W3N8 (Cmmm)

This crystal was built from W3O8 (Cm) by replacing O by N.

We optimised the atoms and lattice with plane-wave PBE in VASP, keeping the symmetry. For comparison we relaxed it with the machine-learned potential PET-OMAD-S.

Computing times, on virtual CPUs of a shared server
Method | k-points | One run
PBE (VASP) | 6×6×8 | 7.2 min on 1 CPU
MS2 (VASP) | 6×6×8 | 3.8 min on 6 CPUs
PET-OMAD-S | n/a | under 1 s on 1 CPU
One run is the wall time to compute the 11-atom cell from scratch, at fixed geometry with those k-points, plus any analysis of its bands, orbitals and charges, which differs between methods.

A machine-learned potential finds that this structure, once disturbed, distorts and gains at least 15 meV per atom. The density of states is a broadened average over interpolated bands, and can be 20% or more from the value at the Fermi level itself.

The crystal is orthorhombic (Cmmm). Its primitive cell in POSCAR format:
W3N8
1.0
-2.7436 0 5.5476
6.1872 0 0.1205
0 3.8994 0
N W
8 3
Direct
0.9331 0.6579 0
0.0669 0.3421 0
0.6579 0.9332 0
0.3421 0.0668 0
0.5 0.5 0
0 0 0.5
0.2873 0.7127 0.5
0.7127 0.2873 0.5
0.6891 0.3108 0
0.3109 0.6892 0
0 0 0

Property | Method and value
Formation energy (eV/atom) | PBE gives 0.659
Volume per atom (Å³) | PBE gives 12.29, PET-OMAD-S gives 12.04
Density of states within 0.4 eV of E_F (states/eV per atom) | PBE gives 0.77

It has no band gap in PBE, and the states at the Fermi level are mainly N p. Local-orbital PBE in the program SIESTA disagrees on the formation energy, giving 0.395 eV/atom.

At 0 K, PET-OMAD-S finds it unstable, with imaginary vibration at the zone centre (down to 239i cm⁻¹). In PBE it is unstable against its elements.